Crystal record: Al3B3N5Sb (Amm2)

This crystal was derived from Al3B3N5P (Amm2; itself made from BN by substitution) by replacing P by Sb.

Method
Our DFT code relaxed the cell in r2SCAN, with our DFT code's soft PAW datasets, plane waves to 500 eV, Gaussian smearing of 0.1 eV. A copy was also relaxed with PBE (our DFT code) and the machine-learned potential PET-OMAD-S.

Computing times, on virtual CPUs of a shared Intel Xeon (Granite Rapids) server
Method | k-points | One run
r2SCAN (our DFT code) | 11×11×6 | 4.4 min on 2 CPUs
r2SCAN (VASP) | 11×11×6 | not given
PBE (our DFT code) | 11×11×6 | 4.3 min on 1 CPU
r2SCAN+D3(BJ) (VASP) | 11×11×6 | not given
HSE06 (our DFT code) | 6×6×3 | 8.9 min on 2 CPUs
PET-OMAD-S | n/a | under 1 s on 1 CPU
One run is the wall time to compute the 12-atom cell from scratch, at fixed geometry with those k-points, plus any analysis of its bands, orbitals and charges, which differs between methods.

A machine-learned potential finds that this structure, once disturbed, distorts and gains at least 358 meV per atom.

Structure
{"space_group": "Amm2 (No. 38)", "abc_angstrom": [5.463, 2.709, 21.996], "angles": [90, 90, 90], "sites": [["B", "2b", 0.5, 0, 0.1902], ["B", "2a", 0, 0, 0.6503], ["B", "2a", 0, 0, 0.2498], ["N", "2a", 0, 0, 0.1204], ["N", "2b", 0.5, 0, 0.6593], ["N", "2a", 0, 0, 0.7187], ["N", "2b", 0.5, 0, 0.2544], ["N", "2a", 0, 0, 0.317], ["Al", "2a", 0, 0, 0.8687], ["Al", "2b", 0.5, 0, 0.8022], ["Al", "2b", 0.5, 0, 0.5777], ["Sb", "2b", 0.5, 0, 0.9246]]}

B has 3 N at 1.41 to 1.52 Å.

Stability
At 0 K, PET-OMAD-S finds it unstable, with imaginary vibration at the zone centre (down to 221i cm⁻¹).

Properties
Property | r2SCAN | PBE | PET-OMAD-S
Formation energy (eV/atom) | −0.359 | −0.262 | −0.378
Volume per atom (Å³) | 13.56 | 13.88 | 13.01

It has no band gap in r2SCAN.